Crystal record: In2Al5P5As2 (R3m)

The starting structure is that of AlP (F-43m), with 2/7 of the P replaced by As and 2/7 of the Al replaced by In in one ordered arrangement.

Structure relaxed by r2SCAN in the program VASP. Also run on that structure: the hybrid HSE06 (VASP). Relaxed separately: PBEsol (VASP).

Computing times, on virtual CPUs of a shared Intel Xeon server
Method | k-points | One run
r2SCAN (VASP) | 7×7×7 | 4.1 min on 6 CPUs
PBEsol (VASP) | 7×7×7 | 3.3 min on 4 CPUs
MS1 (VASP) | 7×7×7 | 4.6 min on 4 CPUs
HSE06 (VASP) | 4×4×4 | 13 min on 16 CPUs
One run is the wall time to compute the 14-atom cell from scratch, at fixed geometry with those k-points, plus any analysis of its bands, orbitals and charges, which differs between methods.

The formation energy's elemental references include orthorhombic P.

The crystal is trigonal (R3m). Its primitive cell in POSCAR format:
In2Al5P5As2
1.0
1.9975 3.4597 0
-1.9975 3.4597 0
0 -2.3065 22.8826
Al P As In
5 5 2 2
Direct
0.9986 0.9986 0.9958
0.2842 0.2842 0.8525
0.5696 0.5696 0.7088
0.8577 0.8577 0.573
0.1457 0.1457 0.437
0.8922 0.8922 0.6767
0.1802 0.1802 0.5407
0.4684 0.4684 0.4053
0.7505 0.7505 0.2515
0.0329 0.0329 0.0986
0.3199 0.3199 0.9597
0.6054 0.6054 0.8162
0.4311 0.4311 0.2934
0.7135 0.7135 0.1406

At 0 K, the machine-learned potential MACE-MPA-0 finds no imaginary vibration in a supercell of 56 atoms.

Band gap (eV): r2SCAN gives 1.39, HSE06 gives 1.77, PBEsol gives 0.97
Formation energy (eV/atom): r2SCAN gives −0.584, PBEsol gives −0.409
Volume per atom (Å³): r2SCAN gives 22.59, PBEsol gives 22.51
Harmonic-mean electron mass (m_e): r2SCAN gives 0.363, PBEsol gives 0.359

In r2SCAN the gap is indirect; the valence edge is mainly P p; the conduction edge is mainly Al p and P s.